Orthorhombic Ba5CdO6 from first principles

This crystal was built from Sr5CdO6 (Pmmm; itself made from SrO by substitution) by replacing Sr by Ba.

How was it computed?
The geometry is from PBEsol (VASP, 520 eV cutoff) under symmetry constraints. Single-point runs followed with the hybrid HSE06@PBE (GPAW) and r2SCAN (VASP). Values from the machine-learned potential SevenNet-l3i5 follow a separate relaxation.

Computing times, on virtual CPUs of a shared server
Method | k-points | One run
PBEsol (VASP) | 7×5×3 | not given
r2SCAN (VASP) | 7×5×3 | not given
HSE06@PBE (GPAW) | 4×3×2 | 4.7 min on 6 CPUs
SevenNet-l3i5 | n/a | under 1 s on 1 CPU
One run is the wall time to compute the 12-atom cell from scratch, at fixed geometry with those k-points, plus any analysis of its bands, orbitals and charges, which differs between methods.

A machine-learned potential finds that this structure, once disturbed, distorts and gains at least 20 meV per atom.

Where are the atoms?
data_Ba5CdO6
_symmetry_space_group_name_H-M 'Pmmm'
_symmetry_Int_Tables_number 47
_cell_length_a 3.773
_cell_length_b 5.41
_cell_length_c 11.348
_cell_angle_alpha 90
_cell_angle_beta 90
_cell_angle_gamma 90
loop_
_atom_site_label
_atom_site_fract_x
_atom_site_fract_y
_atom_site_fract_z
O1 0 0 0.3564
O2 0.5 0.5 0.1684
O3 0 0 0
O4 0.5 0.5 0.5
Ba1 0 0.5 0.3449
Ba2 0.5 0 0.1762
Ba3 0 0.5 0
Cd1 0.5 0 0.5

Ba has 6 O at 2.58 to 2.78 Å; Cd has 6 O at 2.49 to 2.71 Å.

What does the calculation predict?
Property | Method and value
Band gap (eV) | PBEsol gives 1.41, HSE06@PBE gives 2.81, r2SCAN gives 1.93
Formation energy (eV/atom) | PBEsol gives −2.335, SevenNet-l3i5 gives −2.209
Volume per atom (Å³) | PBEsol gives 19.30, SevenNet-l3i5 gives 20.62
Harmonic-mean electron mass (m_e) | PBEsol gives 0.440

In PBEsol the gap is indirect; the valence edge is mainly O p; the conduction edge is mainly Cd s and O p.

What is known of its stability?
At 0 K, SevenNet-l3i5 finds it unstable, with imaginary vibration at the zone centre (down to 165i cm⁻¹).